Cr3Co3O8 (R-3m)

The starting structure is that of Cr3Mn3O8 (Cm), with Mn replaced by Co.

Method
VASP relaxed the atoms and the lattice in PBE+U, with PBE PAW potentials (O, Cr_pv, Co), a 520 eV cutoff, Gaussian smearing of 0.05 eV, U = 3.7 eV on Cr d, U = 3.32 eV on Co d and 4×4×4 k-points along the computed cell's own vectors. r2SCAN was run once at that geometry, with no U, from the same starting spins. Its potential for Cr has the 3p shell in the core. The spins are collinear and spin–orbit coupling is left out, so no moment has an orbital part. An atom's moment is the part within a sphere round it, so the atoms' moments needn't add up to the cell's. In a test, such moments on V to Ni lay typically 0.2 to 0.4 μB from measured ordered moments. In a test, a search of spin orders like the one below ended with antiparallel spins for three in four known antiferromagnets, and with parallel ones for seven in eight ferromagnets.

Computing times, on virtual CPUs of a shared server
Method | k-points | Work | Runs | Total CPU time
PBE+U (VASP) | 4×4×4 | 1 cell of 28 atoms, relaxed | 14 | 15 h
r2SCAN (VASP) | 4×4×4 | 1 cell of 28 atoms, fixed geometry | 1 | 87 min
A total includes any relaxation, mostly from another method's geometry, and further runs for band edges, spin states, other properties or references, whose cells and meshes can differ.

The PBE+U formation energy is against the pure elements, each relaxed by the same method but with no U on Cr or Co. It includes the fitted corrections of Wang et al. (2021) that the Materials Project uses: −0.687 eV for each O, −1.999 eV for each Cr and −1.638 eV for each Co. In a test on known compounds, such values lay typically 0.05 eV per atom from measured enthalpies, and over 0.18 in one case of ten. It doesn't show whether the crystal is stable against other compounds.

Results
Property | Method and value
Net spin moment of the 28-atom cell | PBE+U gives 6.00 μB, r2SCAN gives 6.00 μB
Formation energy | PBE+U gives −1.939 eV/atom
Volume | PBE+U gives 10.52 Å³ per atom

In PBE+U the state given has antiparallel spins that don't cancel, and a gap at the computed k-points. Its spins started with sizes of 4 μB on Cr and 0.6 μB on some of the Co. The crystal was first relaxed from a start with parallel spins, and two other patterns of signs were then tried at that geometry. The lower lay 28 meV per atom of Co or Cr below the first state, so it was relaxed in its turn and is the one given. The first had parallel spins, with a net moment of 30.00 μB for this cell. An order that wasn't tried may lie lower. The relaxation kept the symmetry of the atoms and their starting spins. Any distortions of under 0.02 Å were then averaged out. The crystal started in the space group C2/m and ended in R-3m. That change may belong to this one state at 0 K, and need not be seen in a sample.

Structure
The crystal is trigonal, R-3m (No. 166, hexagonal axes), with a = 5.960 Å, c = 14.370 Å. These and the sites are of the conventional cell, and the computed one has 28 atoms.

Element | Site | Position | Spin moment in PBE+U (μB) | Spin moment in r2SCAN (μB)
O | 6c | 0, 0, 0.2616 | −0.07 | −0.06
O | 18h | 0.1838, 0.3675, 0.0822 | −0.07 | −0.07
Cr | 9e | 0, 1/2, 0 | 2.92 | 2.85
Co | 3b | 0, 0, 1/2 | 0.03 | 0.09
Co | 6c | 0, 0, 0.1253 | −2.66 | −2.59